Relaxed structures: Ga5N2As2Sb

Biaxial strain was applied to Ga5N2As2Sb in the (0001) plane. Positive strain is tensile. Indices refer to the conventional cell of the ordered crystal (R3m). The atoms and the rest of the lattice relaxed, so that the only stress is the imposed one.

Ga5N2As2Sb (R3m), relaxed in BEEF-vdW (VASP):
{"group": "R3m", "cell": {"a": 3.83, "c": 47.782}, "sites": [["As", "3a", 0, 0, 0.1989], ["As", "3a", 0, 0, 0.4072], ["Ga", "3a", 0, 0, 0.0542], ["Ga", "3a", 0, 0, 0.2507], ["Ga", "3a", 0, 0, 0.4601], ["Ga", "3a", 0, 0, 0.6362], ["Ga", "3a", 0, 0, 0.8454], ["N", "3a", 0, 0, 0.5956], ["N", "3a", 0, 0, 0.8039], ["Sb", "3a", 0, 0, 0.9978]]}

Ga5N2As2Sb (R3m), relaxed in HSE12s (our DFT code):
{"group": "R3m", "cell": {"a": 3.74, "c": 46.896}, "sites": [["As", "3a", 0, 0, 0.1991], ["As", "3a", 0, 0, 0.4074], ["Ga", "3a", 0, 0, 0.0541], ["Ga", "3a", 0, 0, 0.2509], ["Ga", "3a", 0, 0, 0.4601], ["Ga", "3a", 0, 0, 0.6361], ["Ga", "3a", 0, 0, 0.8451], ["N", "3a", 0, 0, 0.5955], ["N", "3a", 0, 0, 0.8037], ["Sb", "3a", 0, 0, 0.9979]]}

Ga5N2As2Sb (R3m), -1% biaxial strain in the (0001) plane, relaxed in r2SCAN (our DFT code):
{"group": "R3m", "cell": {"a": 3.715, "c": 47.018}, "sites": [["As", "3a", 0, 0, 0.1993], ["As", "3a", 0, 0, 0.4074], ["Ga", "3a", 0, 0, 0.054], ["Ga", "3a", 0, 0, 0.2509], ["Ga", "3a", 0, 0, 0.46], ["Ga", "3a", 0, 0, 0.6362], ["Ga", "3a", 0, 0, 0.8452], ["N", "3a", 0, 0, 0.5955], ["N", "3a", 0, 0, 0.8036], ["Sb", "3a", 0, 0, 0.998]]}

Ga5N2As2Sb (R3m), -1% biaxial strain in the (0001) plane, relaxed in PBEsol (our DFT code):
{"group": "R3m", "cell": {"a": 3.699, "c": 47.142}, "sites": [["As", "3a", 0, 0, 0.5924], ["As", "3a", 0, 0, 0.8006], ["Ga", "3a", 0, 0, 0.1551], ["Ga", "3a", 0, 0, 0.3641], ["Ga", "3a", 0, 0, 0.5399], ["Ga", "3a", 0, 0, 0.7489], ["Ga", "3a", 0, 0, 0.9461], ["N", "3a", 0, 0, 0.1965], ["N", "3a", 0, 0, 0.4047], ["Sb", "3a", 0, 0, 0.0018]]}

Ga5N2As2Sb (R3m), -1% biaxial strain in the (0001) plane, relaxed in HSE12s (our DFT code):
{"group": "R3m", "cell": {"a": 3.703, "c": 47.104}, "sites": [["As", "3a", 0, 0, 0.5924], ["As", "3a", 0, 0, 0.8007], ["Ga", "3a", 0, 0, 0.155], ["Ga", "3a", 0, 0, 0.3641], ["Ga", "3a", 0, 0, 0.5399], ["Ga", "3a", 0, 0, 0.7491], ["Ga", "3a", 0, 0, 0.946], ["N", "3a", 0, 0, 0.1963], ["N", "3a", 0, 0, 0.4045], ["Sb", "3a", 0, 0, 0.002]]}

Ga5N2As2Sb (R3m), +1% biaxial strain in the (0001) plane, relaxed in r2SCAN (our DFT code):
{"group": "R3m", "cell": {"a": 3.79, "c": 46.618}, "sites": [["As", "3a", 0, 0, 0.5929], ["As", "3a", 0, 0, 0.8011], ["Ga", "3a", 0, 0, 0.1545], ["Ga", "3a", 0, 0, 0.3635], ["Ga", "3a", 0, 0, 0.54], ["Ga", "3a", 0, 0, 0.7491], ["Ga", "3a", 0, 0, 0.9457], ["N", "3a", 0, 0, 0.1964], ["N", "3a", 0, 0, 0.4045], ["Sb", "3a", 0, 0, 0.0023]]}

Ga5N2As2Sb (R3m), +1% biaxial strain in the (0001) plane, relaxed in PBEsol (our DFT code):
{"group": "R3m", "cell": {"a": 3.774, "c": 46.645}, "sites": [["As", "3a", 0, 0, 0.5928], ["As", "3a", 0, 0, 0.801], ["Ga", "3a", 0, 0, 0.1547], ["Ga", "3a", 0, 0, 0.3637], ["Ga", "3a", 0, 0, 0.5398], ["Ga", "3a", 0, 0, 0.749], ["Ga", "3a", 0, 0, 0.9458], ["N", "3a", 0, 0, 0.1965], ["N", "3a", 0, 0, 0.4047], ["Sb", "3a", 0, 0, 0.0021]]}

Ga5N2As2Sb (R3m), +1% biaxial strain in the (0001) plane, relaxed in HSE12s (our DFT code):
{"group": "R3m", "cell": {"a": 3.778, "c": 46.691}, "sites": [["As", "3a", 0, 0, 0.1989], ["As", "3a", 0, 0, 0.4072], ["Ga", "3a", 0, 0, 0.0543], ["Ga", "3a", 0, 0, 0.2509], ["Ga", "3a", 0, 0, 0.4602], ["Ga", "3a", 0, 0, 0.6362], ["Ga", "3a", 0, 0, 0.8452], ["N", "3a", 0, 0, 0.5955], ["N", "3a", 0, 0, 0.8037], ["Sb", "3a", 0, 0, 0.9978]]}

Ga5N2As2Sb (R3m), +2% biaxial strain in the (0001) plane, relaxed in r2SCAN (our DFT code):
{"group": "R3m", "cell": {"a": 3.828, "c": 46.426}, "sites": [["As", "3a", 0, 0, 0.5931], ["As", "3a", 0, 0, 0.8013], ["Ga", "3a", 0, 0, 0.1544], ["Ga", "3a", 0, 0, 0.3634], ["Ga", "3a", 0, 0, 0.5399], ["Ga", "3a", 0, 0, 0.749], ["Ga", "3a", 0, 0, 0.9455], ["N", "3a", 0, 0, 0.1964], ["N", "3a", 0, 0, 0.4045], ["Sb", "3a", 0, 0, 0.0024]]}

Ga5N2As2Sb (R3m), +2% biaxial strain in the (0001) plane, relaxed in PBEsol (our DFT code):
{"group": "R3m", "cell": {"a": 3.811, "c": 46.428}, "sites": [["As", "3a", 0, 0, 0.593], ["As", "3a", 0, 0, 0.8012], ["Ga", "3a", 0, 0, 0.1545], ["Ga", "3a", 0, 0, 0.3635], ["Ga", "3a", 0, 0, 0.5398], ["Ga", "3a", 0, 0, 0.7489], ["Ga", "3a", 0, 0, 0.9456], ["N", "3a", 0, 0, 0.1965], ["N", "3a", 0, 0, 0.4047], ["Sb", "3a", 0, 0, 0.0023]]}

Ga5N2As2Sb (R3m), +2% biaxial strain in the (0001) plane, relaxed in BEEF-vdW (VASP):
{"group": "R3m", "cell": {"a": 3.907, "c": 47.366}, "sites": [["As", "3a", 0, 0, 0.1986], ["As", "3a", 0, 0, 0.4067], ["Ga", "3a", 0, 0, 0.0544], ["Ga", "3a", 0, 0, 0.2509], ["Ga", "3a", 0, 0, 0.46], ["Ga", "3a", 0, 0, 0.6366], ["Ga", "3a", 0, 0, 0.8456], ["N", "3a", 0, 0, 0.5957], ["N", "3a", 0, 0, 0.8039], ["Sb", "3a", 0, 0, 0.9975]]}

Ga5N2As2Sb (R3m), +2% biaxial strain in the (0001) plane, relaxed in HSE12s (our DFT code):
{"group": "R3m", "cell": {"a": 3.816, "c": 46.491}, "sites": [["As", "3a", 0, 0, 0.593], ["As", "3a", 0, 0, 0.8012], ["Ga", "3a", 0, 0, 0.1546], ["Ga", "3a", 0, 0, 0.3636], ["Ga", "3a", 0, 0, 0.5398], ["Ga", "3a", 0, 0, 0.749], ["Ga", "3a", 0, 0, 0.9455], ["N", "3a", 0, 0, 0.1963], ["N", "3a", 0, 0, 0.4045], ["Sb", "3a", 0, 0, 0.0024]]}

Ga5N2As2Sb (R3m), +2% biaxial strain in the (0001) plane, other dimensions held, relaxed in r2SCAN (our DFT code):
{"group": "R3m", "cell": {"a": 3.828, "c": 46.817}, "sites": [["As", "3a", 0, 0, 0.5931], ["As", "3a", 0, 0, 0.8013], ["Ga", "3a", 0, 0, 0.1545], ["Ga", "3a", 0, 0, 0.3634], ["Ga", "3a", 0, 0, 0.54], ["Ga", "3a", 0, 0, 0.7491], ["Ga", "3a", 0, 0, 0.9456], ["N", "3a", 0, 0, 0.1962], ["N", "3a", 0, 0, 0.4044], ["Sb", "3a", 0, 0, 0.0024]]}

Ga5N2As2Sb (R3m), +2% biaxial strain in the (0001) plane, other dimensions held, relaxed in PBEsol (our DFT code):
{"group": "R3m", "cell": {"a": 3.811, "c": 46.897}, "sites": [["As", "3a", 0, 0, 0.5929], ["As", "3a", 0, 0, 0.8012], ["Ga", "3a", 0, 0, 0.1546], ["Ga", "3a", 0, 0, 0.3636], ["Ga", "3a", 0, 0, 0.5398], ["Ga", "3a", 0, 0, 0.749], ["Ga", "3a", 0, 0, 0.9457], ["N", "3a", 0, 0, 0.1963], ["N", "3a", 0, 0, 0.4046], ["Sb", "3a", 0, 0, 0.0023]]}

Ga5N2As2Sb (R3m), +2% biaxial strain in the (0001) plane, other dimensions held, relaxed in HSE12s (our DFT code):
{"group": "R3m", "cell": {"a": 3.816, "c": 46.893}, "sites": [["As", "3a", 0, 0, 0.593], ["As", "3a", 0, 0, 0.8012], ["Ga", "3a", 0, 0, 0.1547], ["Ga", "3a", 0, 0, 0.3637], ["Ga", "3a", 0, 0, 0.5398], ["Ga", "3a", 0, 0, 0.7491], ["Ga", "3a", 0, 0, 0.9456], ["N", "3a", 0, 0, 0.1961], ["N", "3a", 0, 0, 0.4044], ["Sb", "3a", 0, 0, 0.0024]]}
